Computed properties of Mg2ZnPAs (P3m1)

The starting structure is that of Mg2ZnAs2 (P3m1), with half of the As replaced by P in one ordered arrangement.

The geometry is from PBE (VASP, 500 eV cutoff) under symmetry constraints. Single-point runs followed with the hybrid PBE0@PBE (GPAW). Values from the machine-learned potential PET-OMAD-S follow a separate relaxation.

Computing times, on virtual CPUs of a shared server
Method | k-points | One run
PBE (VASP) | 11×11×6 | not given
mBJ (VASP) | 11×11×6 | not given
PBE0@PBE (GPAW) | 6×6×4 | 3 min on 4 CPUs
PET-OMAD-S | n/a | under 1 s on 1 CPU
One run is the wall time to compute the 5-atom cell from scratch, at fixed geometry with those k-points, plus any analysis of its bands, orbitals and charges, which differs between methods.

The PBE0@PBE k-mesh misses a band edge, which was reached by a step of 0.24 eV along the PBE bands. The formation energy's elemental references include orthorhombic P.

Band gap (eV): PBE gives 0.65, PBE0@PBE gives 1.89
Formation energy (eV/atom): PBE gives −0.504, PET-OMAD-S gives −0.496
Volume per atom (Å³): PBE gives 19.54, PET-OMAD-S gives 18.88
Bulk modulus (GPa): PET-OMAD-S gives 65

In PBE the gap is indirect; the valence edge is mainly As p; the conduction edge is mainly Mg s and Zn s.

At 0 K, PBE finds no imaginary vibration at the zone centre.

The crystal is trigonal (P3m1). Its primitive cell in JSON:
{"lattice_angstrom": [[4.1171, 0.0, 0.0], [-2.0585, 3.5655, 0.0], [0.0, 0.0, 6.6543]], "species": ["Mg", "Mg", "P", "Zn", "As"], "fractional": [[0.0, 0.0, 0.9888], [0.6667, 0.3333, 0.6374], [0.3333, 0.6667, 0.7653], [0.3333, 0.6667, 0.3738], [0.6667, 0.3333, 0.2347]]}